Relaxed structures: ZrTiTa4Mo6

Hydrostatic pressure was applied to ZrTiTa4Mo6. The atoms and the lattice relaxed at each pressure.

ZrTiTa4Mo6 (C2/m), relaxed in rMS-RPBEl (VASP):
{"group": "C2/m", "cell": {"a": 9.094, "b": 6.426, "c": 7.224, "beta": 108.43}, "sites": [["Mo", "4e", 0.25, 0.25, 0], ["Mo", "8j", 0.0846, 0.2518, 0.338], ["Ta", "4i", 0.1653, 0.5, 0.6667], ["Ta", "4i", 0.1679, 0, 0.6665], ["Ti", "2b", 0, 0.5, 0], ["Zr", "2a", 0, 0, 0]]}

ZrTiTa4Mo6 (C2/m), relaxed in HSE06 (our DFT code):
{"group": "C2/m", "cell": {"a": 8.959, "b": 6.417, "c": 7.298, "beta": 107.97}, "sites": [["Mo", "4e", 0.25, 0.25, 0], ["Mo", "8j", 0.0846, 0.2518, 0.3382], ["Ta", "4i", 0.1655, 0.5, 0.6672], ["Ta", "4i", 0.1683, 0, 0.6678], ["Ti", "2b", 0, 0.5, 0], ["Zr", "2a", 0, 0, 0]]}

ZrTiTa4Mo6 (C2/m), at 2.5 GPa, relaxed in r2SCAN (our DFT code):
{"group": "C2/m", "cell": {"a": 9.066, "b": 6.411, "c": 7.208, "beta": 108.41}, "sites": [["Mo", "4e", 0.25, 0.25, 0], ["Mo", "8j", 0.0844, 0.2518, 0.3372], ["Ta", "4i", 0.1653, 0.5, 0.6667], ["Ta", "4i", 0.168, 0, 0.6666], ["Ti", "2b", 0, 0.5, 0], ["Zr", "2a", 0, 0, 0]]}

ZrTiTa4Mo6 (C2/m), at 2.5 GPa, relaxed in PBEsol (our DFT code):
{"group": "C2/m", "cell": {"a": 9.005, "b": 6.368, "c": 7.15, "beta": 108.45}, "sites": [["Mo", "4e", 0.25, 0.25, 0], ["Mo", "8j", 0.0841, 0.2517, 0.3363], ["Ta", "4i", 0.1653, 0.5, 0.6668], ["Ta", "4i", 0.168, 0, 0.6664], ["Ti", "2b", 0, 0.5, 0], ["Zr", "2a", 0, 0, 0]]}

ZrTiTa4Mo6 (C2/m), at 5 GPa, relaxed in r2SCAN (our DFT code):
{"group": "C2/m", "cell": {"a": 9.034, "b": 6.389, "c": 7.18, "beta": 108.42}, "sites": [["Mo", "4e", 0.25, 0.25, 0], ["Mo", "8j", 0.0843, 0.2517, 0.3368], ["Ta", "4i", 0.1653, 0.5, 0.6668], ["Ta", "4i", 0.168, 0, 0.6666], ["Ti", "2b", 0, 0.5, 0], ["Zr", "2a", 0, 0, 0]]}

ZrTiTa4Mo6 (C2/m), at 5 GPa, relaxed in PBEsol (our DFT code):
{"group": "C2/m", "cell": {"a": 8.973, "b": 6.346, "c": 7.124, "beta": 108.45}, "sites": [["Mo", "4e", 0.25, 0.25, 0], ["Mo", "8j", 0.0841, 0.2517, 0.336], ["Ta", "4i", 0.1653, 0.5, 0.6668], ["Ta", "4i", 0.168, 0, 0.6664], ["Ti", "2b", 0, 0.5, 0], ["Zr", "2a", 0, 0, 0]]}

ZrTiTa4Mo6 (C2/m), at 7.5 GPa, relaxed in r2SCAN (our DFT code):
{"group": "C2/m", "cell": {"a": 9.004, "b": 6.367, "c": 7.152, "beta": 108.43}, "sites": [["Mo", "4e", 0.25, 0.25, 0], ["Mo", "8j", 0.0842, 0.2517, 0.3365], ["Ta", "4i", 0.1653, 0.5, 0.6668], ["Ta", "4i", 0.168, 0, 0.6665], ["Ti", "2b", 0, 0.5, 0], ["Zr", "2a", 0, 0, 0]]}

ZrTiTa4Mo6 (C2/m), at 7.5 GPa, relaxed in PBEsol (our DFT code):
{"group": "C2/m", "cell": {"a": 8.943, "b": 6.325, "c": 7.098, "beta": 108.45}, "sites": [["Mo", "4e", 0.25, 0.25, 0], ["Mo", "8j", 0.084, 0.2517, 0.3357], ["Ta", "4i", 0.1653, 0.5, 0.6668], ["Ta", "4i", 0.168, 0, 0.6664], ["Ti", "2b", 0, 0.5, 0], ["Zr", "2a", 0, 0, 0]]}

ZrTiTa4Mo6 (C2/m), at 7.5 GPa, relaxed in rMS-RPBEl (VASP):
{"group": "C2/m", "cell": {"a": 8.992, "b": 6.357, "c": 7.141, "beta": 108.44}, "sites": [["Mo", "4e", 0.25, 0.25, 0], ["Mo", "8j", 0.0843, 0.2517, 0.3369], ["Ta", "4i", 0.1653, 0.5, 0.6668], ["Ta", "4i", 0.168, 0, 0.6665], ["Ti", "2b", 0, 0.5, 0], ["Zr", "2a", 0, 0, 0]]}

ZrTiTa4Mo6 (C2/m), at 7.5 GPa, relaxed in r2SCAN+SOC (our DFT code):
{"group": "C2/m", "cell": {"a": 9.007, "b": 6.367, "c": 7.149, "beta": 108.42}, "sites": [["Mo", "4e", 0.25, 0.25, 0], ["Mo", "8j", 0.0842, 0.2516, 0.3368], ["Ta", "4i", 0.1653, 0.5, 0.6666], ["Ta", "4i", 0.168, 0, 0.6665], ["Ti", "2b", 0, 0.5, 0], ["Zr", "2a", 0, 0, 0]]}

ZrTiTa4Mo6 (C2/m), at 7.5 GPa, relaxed in HSE06 (our DFT code):
{"group": "C2/m", "cell": {"a": 8.956, "b": 6.347, "c": 7.15, "beta": 108.35}, "sites": [["Mo", "4e", 0.25, 0.25, 0], ["Mo", "8j", 0.0842, 0.2517, 0.3365], ["Ta", "4i", 0.1653, 0.5, 0.6671], ["Ta", "4i", 0.1682, 0, 0.6672], ["Ti", "2b", 0, 0.5, 0], ["Zr", "2a", 0, 0, 0]]}
